Cubic LaPo from first principles

LaPo was derived from YbPo (Fm-3m) by replacing Yb by La.

r2SCAN: meta-GGA DFT (our DFT code), gave the structure
HSE06: hybrid DFT (our DFT code), at the r2SCAN geometry
PBEsol: plane-wave DFT (our DFT code), relaxed for itself
AM05+SOC: all-electron DFT (Elk), at the r2SCAN geometry

Computing times, on virtual CPUs of a shared AMD EPYC server
Method | k-points | One run
r2SCAN (our DFT code) | 10×10×10 | 22 s on 1 CPU
r2SCAN (VASP) | 10×10×10 | not given
PBEsol (our DFT code) | 10×10×10 | 14 s on 1 CPU
AM05+SOC (Elk) | 10×10×10 | not given
TM (VASP) | 10×10×10 | not given
r2SCAN+SOC (VASP) | 10×10×10 | not given
HSE06 (our DFT code) | 10×10×10 | 4.7 min on 8 CPUs
One run is the wall time to compute the 2-atom cell from scratch, at fixed geometry with those k-points, plus any analysis of its bands, orbitals and charges, which differs between methods.

Spin-orbit coupling splits the 6p bands of Po by 2 eV or more, so the gaps, masses and densities of states of a method without it are rough. The Fermi velocity is from interpolated bands, which at times puts it 10 to 20% too low. HSE06 tends to make a metal's bands too wide and its moments too large, so a GGA is often nearer to measurement. The density of states is a broadened average over interpolated bands, and can be 20% or more from the value at the Fermi level itself.

The crystal is cubic (Fm-3m). Its primitive cell in extended XYZ format, in Å:
2
Lattice="0 3.3237 3.3237 3.3237 0 3.3237 3.3237 3.3237 0" pbc="T T T"
La 3.324 3.324 3.324
Po 0 0 0

At 0 K, PBEsol finds no imaginary vibration at the zone centre.

Property | Method and value
Formation energy (eV/atom) | r2SCAN gives −1.488, PBEsol gives −1.254
Volume per atom (Å³) | r2SCAN gives 36.72, PBEsol gives 35.00
Bulk modulus (GPa) | PBEsol gives 55
Density of states at E_F (states/eV per atom) | r2SCAN gives 0.76, HSE06 gives 0.61, PBEsol gives 0.76, AM05+SOC gives 0.84
Shear modulus (GPa) | PBEsol gives 19
Highest phonon at Γ (cm⁻¹) | PBEsol gives 134
Mean Fermi velocity (10⁵ m/s) | r2SCAN gives 6.1, HSE06 gives 8.0, PBEsol gives 6.0, AM05+SOC gives 5.4

It has no band gap in r2SCAN, and the states at the Fermi level are mainly La d and La f. It has none in HSE06 either.